Relaxed structures: YTlGe

Films of YTlGe with (010) faces were cut to different thicknesses. Each has the bulk's composition, and bare surfaces. The in-plane lattice was held at the bulk's, and all atoms relaxed.

YTlGe (Cmcm), relaxed in PBE (VASP):
{"group": "Cmcm", "cell": {"a": 4.708, "b": 10.3, "c": 6.085}, "sites": [["Ge", "4c", 0, 0.3551, 0.25], ["Tl", "4a", 0, 0, 0], ["Y", "4c", 0, 0.3268, 0.75]]}

The (010) surface of YTlGe (Cmcm), 5.2 Å film, relaxed in PBE (VASP):
6
Lattice="6.0839 0 0 0 4.7033 0 0 0 16.5893" pbc="T T F"
Ge 4.563 0 6.715
Y 1.521 0 6.838
Tl 0 2.352 8.295
Tl 3.042 2.352 8.295
Y 4.563 0 9.752
Ge 1.521 0 9.875

The (010) surface of YTlGe (Cmcm), 10.3 Å film, relaxed in PBE (VASP):
12
Lattice="6.0839 0 0 0 4.7033 0 0 0 21.7595" pbc="T T F"
Ge 4.563 0 6.762
Y 1.521 0 6.944
Tl 3.094 2.352 8.227
Tl 6.031 2.352 8.227
Ge 1.521 0 9.862
Y 4.563 0 10.125
Y 1.521 2.352 11.635
Ge 4.563 2.352 11.898
Tl 0.052 0 13.533
Tl 2.99 0 13.533
Y 4.563 2.352 14.815
Ge 1.521 2.352 14.998

The (010) surface of YTlGe (Cmcm), 15.5 Å film, relaxed in PBE (VASP):
18
Lattice="6.0839 0 0 0 4.7033 0 0 0 26.9296" pbc="T T F"
Ge 4.563 0 6.709
Y 1.521 0 6.883
Tl 3.093 2.352 8.203
Tl 6.033 2.352 8.203
Ge 1.521 0 9.788
Y 4.563 0 10.05
Y 1.521 2.352 11.644
Ge 4.563 2.352 11.875
Tl 0 0 13.465
Tl 3.042 0 13.465
Ge 1.521 2.352 15.054
Y 4.563 2.352 15.286
Y 1.521 0 16.879
Ge 4.563 0 17.142
Tl 0.051 2.352 18.727
Tl 2.991 2.352 18.727
Y 4.563 0 20.046
Ge 1.521 0 20.221

The (010) surface of YTlGe (Cmcm), 20.7 Å film, relaxed in PBE (VASP):
24
Lattice="6.0839 0 0 0 4.7033 0 0 0 32.0997" pbc="T T F"
Ge 4.563 0 6.723
Y 1.521 0 6.902
Tl 3.092 2.352 8.216
Tl 6.034 2.352 8.216
Ge 1.521 0 9.803
Y 4.563 0 10.083
Y 1.521 2.352 11.661
Ge 4.563 2.352 11.87
Tl 3.043 0 13.463
Tl 6.082 0 13.463
Ge 1.521 2.352 14.969
Y 4.563 2.352 15.237
Y 1.521 0 16.862
Ge 4.563 0 17.131
Tl 0.001 2.352 18.636
Tl 3.041 2.352 18.636
Ge 1.521 0 20.229
Y 4.563 0 20.439
Y 1.521 2.352 22.017
Ge 4.563 2.352 22.297
Tl 0.05 0 23.884
Tl 2.992 0 23.884
Y 4.563 2.352 25.198
Ge 1.521 2.352 25.377
